Relaxed structures: C

Shear strain was applied to pure C between [11-20] and [0001]. The strain is the decrease of the right angle between them, in hundredths of a radian. Only the atoms relaxed in the strained cells.

C (P63/mmc), relaxed in optB88-vdW (VASP):
{"group": "P6_3/mmc", "cell": {"a": 2.466, "c": 6.682}, "sites": [["C", "2b", 0, 0, 0.25], ["C", "2c", "1/3", "2/3", 0.25]]}

C (P63/mmc), relaxed in vdW-DF3-opt2 (Quantum ESPRESSO):
{"group": "P6_3/mmc", "cell": {"a": 2.468, "c": 6.552}, "sites": [["C", "2b", 0, 0, 0.25], ["C", "2c", "1/3", "2/3", 0.25]]}

C (P63/mmc), +1.5% shear strain between [11-20] and [0001], relaxed in r2SCAN+rVV10 (our DFT code):
{"group": "C2/c", "cell": {"a": 2.455, "b": 4.253, "c": 6.674, "beta": 90.86}, "sites": [["C", "4e", 0, 0.0001, 0.25], ["C", "4e", 0, 0.3332, 0.75]]}

C (P63/mmc), +1.5% shear strain between [11-20] and [0001], relaxed in rVV10 (our DFT code):
{"group": "C2/c", "cell": {"a": 2.47, "b": 4.278, "c": 6.743, "beta": 90.86}, "sites": [["C", "4e", 0, 0.0001, 0.25], ["C", "4e", 0, 0.3333, 0.75]]}

C (P63/mmc), +1.5% shear strain between [11-20] and [0001], relaxed in optB88-vdW (VASP):
{"group": "C2/c", "cell": {"a": 2.466, "b": 4.272, "c": 6.682, "beta": 90.86}, "sites": [["C", "4e", 0, 0.0002, 0.25], ["C", "4e", 0, 0.3332, 0.75]]}

C (P63/mmc), +1.5% shear strain between [11-20] and [0001], relaxed in vdW-DF3-opt2 (Quantum ESPRESSO):
{"group": "C2/c", "cell": {"a": 2.468, "b": 4.274, "c": 6.552, "beta": 90.86}, "sites": [["C", "4e", 0, 0.0002, 0.25], ["C", "4e", 0, 0.3331, 0.75]]}

C (P63/mmc), +1.5% shear strain between [11-20] and [0001], relaxed in LDA (CP2K):
{"group": "C2/c", "cell": {"a": 2.445, "b": 4.235, "c": 6.57, "beta": 90.86}, "sites": [["C", "4e", 0, 0.0002, 0.25], ["C", "4e", 0, 0.3332, 0.75]]}

C (P63/mmc), +3% shear strain between [11-20] and [0001], relaxed in r2SCAN+rVV10 (our DFT code):
{"group": "C2/c", "cell": {"a": 2.456, "b": 4.253, "c": 6.675, "beta": 91.72}, "sites": [["C", "4e", 0, 0.0006, 0.25], ["C", "4e", 0, 0.3328, 0.75]]}

C (P63/mmc), +3% shear strain between [11-20] and [0001], relaxed in rVV10 (our DFT code):
{"group": "C2/c", "cell": {"a": 2.47, "b": 4.278, "c": 6.743, "beta": 91.72}, "sites": [["C", "4e", 0, 0.0003, 0.25], ["C", "4e", 0, 0.333, 0.75]]}

C (P63/mmc), +3% shear strain between [11-20] and [0001], relaxed in optB88-vdW (VASP):
{"group": "C2/c", "cell": {"a": 2.466, "b": 4.272, "c": 6.682, "beta": 91.72}, "sites": [["C", "4e", 0, 0.0007, 0.25], ["C", "4e", 0, 0.3326, 0.75]]}

C (P63/mmc), +3% shear strain between [11-20] and [0001], relaxed in vdW-DF3-opt2 (Quantum ESPRESSO):
{"group": "C2/c", "cell": {"a": 2.468, "b": 4.274, "c": 6.552, "beta": 91.72}, "sites": [["C", "4e", 0, 0.0008, 0.25], ["C", "4e", 0, 0.3326, 0.75]]}

C (P63/mmc), +3% shear strain between [11-20] and [0001], relaxed in LDA (CP2K):
{"group": "C2/c", "cell": {"a": 2.445, "b": 4.235, "c": 6.57, "beta": 91.72}, "sites": [["C", "4e", 0, 0.0007, 0.25], ["C", "4e", 0, 0.3326, 0.75]]}

C (P63/mmc), +4.5% shear strain between [11-20] and [0001], relaxed in r2SCAN+rVV10 (our DFT code):
{"group": "C2/c", "cell": {"a": 2.456, "b": 4.253, "c": 6.676, "beta": 92.58}, "sites": [["C", "4e", 0, 0.0013, 0.25], ["C", "4e", 0, 0.3321, 0.75]]}

C (P63/mmc), +4.5% shear strain between [11-20] and [0001], relaxed in rVV10 (our DFT code):
{"group": "C2/c", "cell": {"a": 2.471, "b": 4.278, "c": 6.744, "beta": 92.58}, "sites": [["C", "4e", 0, 0.0007, 0.25], ["C", "4e", 0, 0.3327, 0.75]]}

C (P63/mmc), +4.5% shear strain between [11-20] and [0001], relaxed in optB88-vdW (VASP):
{"group": "C2/c", "cell": {"a": 2.467, "b": 4.272, "c": 6.683, "beta": 92.58}, "sites": [["C", "4e", 0, 0.0017, 0.25], ["C", "4e", 0, 0.3317, 0.75]]}

C (P63/mmc), +4.5% shear strain between [11-20] and [0001], relaxed in vdW-DF3-opt2 (Quantum ESPRESSO):
{"group": "C2/c", "cell": {"a": 2.468, "b": 4.274, "c": 6.553, "beta": 92.58}, "sites": [["C", "4e", 0, 0.0018, 0.25], ["C", "4e", 0, 0.3316, 0.75]]}

C (P63/mmc), +4.5% shear strain between [11-20] and [0001], relaxed in LDA (CP2K):
{"group": "C2/c", "cell": {"a": 2.446, "b": 4.235, "c": 6.571, "beta": 92.58}, "sites": [["C", "4e", 0, 0.0016, 0.25], ["C", "4e", 0, 0.3318, 0.75]]}
